Relaxed structures: PdZnAl4

Films of PdZnAl4 with (11-20) faces were cut to different thicknesses. Each has the bulk's composition, and bare surfaces. Indices refer to the conventional cell of the ordered crystal (R-3m). On the cubic axes of the simpler crystal in which Zn and Pd aren't told apart, (11-20) is of the type {110}. The in-plane lattice was held at the bulk's, and all atoms relaxed.

The (11-20) surface of PdZnAl4 (R-3m), 4.2 Å film, relaxed in PBEsol (GPAW):
12
Lattice="7.2682 0.0009 0 -2.3822 6.8007 0 0 0 15.0794" pbc="T T F"
Zn 0 0 6.34
Pd 2.443 3.401 6.538
Al 2.388 0.887 6.61
Al -0.002 2.594 6.568
Al 4.888 4.208 6.568
Al 2.498 5.915 6.61
Pd 3.634 0 8.542
Al 6.079 0.807 8.512
Al 3.689 2.514 8.47
Al 1.197 4.287 8.47
Al -1.193 5.994 8.512
Zn -1.191 3.4 8.739

The (11-20) surface of PdZnAl4 (R-3m), 6.2 Å film, relaxed in PBEsol (GPAW):
18
Lattice="7.2682 0.0009 0 -2.3822 6.8007 0 0 0 17.1588" pbc="T T F"
Zn 0 0 6.365
Al 2.457 0.872 6.528
Al 0.042 2.6 6.495
Pd 2.443 3.401 6.536
Al 4.844 4.202 6.495
Al 2.429 5.93 6.528
Pd 3.634 0 8.579
Al 6.073 0.826 8.579
Al 3.615 2.571 8.579
Zn -1.191 3.4 8.579
Al 1.271 4.231 8.579
Al -1.187 5.976 8.579
Al 2.457 0.872 10.631
Pd 2.443 3.401 10.623
Al 2.429 5.93 10.631
Al 0.042 2.6 10.664
Al 4.844 4.202 10.664
Zn 0 0 10.794

The (11-20) surface of PdZnAl4 (R-3m), 8.3 Å film, relaxed in PBEsol (GPAW):
24
Lattice="7.2682 0.0009 0 -2.3822 6.8007 0 0 0 19.2382" pbc="T T F"
Zn 0 0 6.361
Al 0.004 2.647 6.473
Al 4.882 4.154 6.473
Al 2.357 0.933 6.615
Pd 2.443 3.401 6.553
Al 2.529 5.869 6.615
Pd 3.634 0 8.544
Al 6.029 0.874 8.495
Al -1.143 5.927 8.495
Al 3.64 2.57 8.592
Al 1.246 4.232 8.592
Zn -1.191 3.4 8.666
Zn 0 0 10.572
Al 2.437 0.832 10.646
Al 2.449 5.97 10.646
Al 0.048 2.527 10.744
Pd 2.443 3.401 10.694
Al 4.837 4.275 10.744
Al 3.721 2.468 12.623
Al 1.165 4.333 12.623
Pd 3.634 0 12.685
Al 6.073 0.754 12.765
Al -1.187 6.048 12.765
Zn -1.191 3.4 12.877
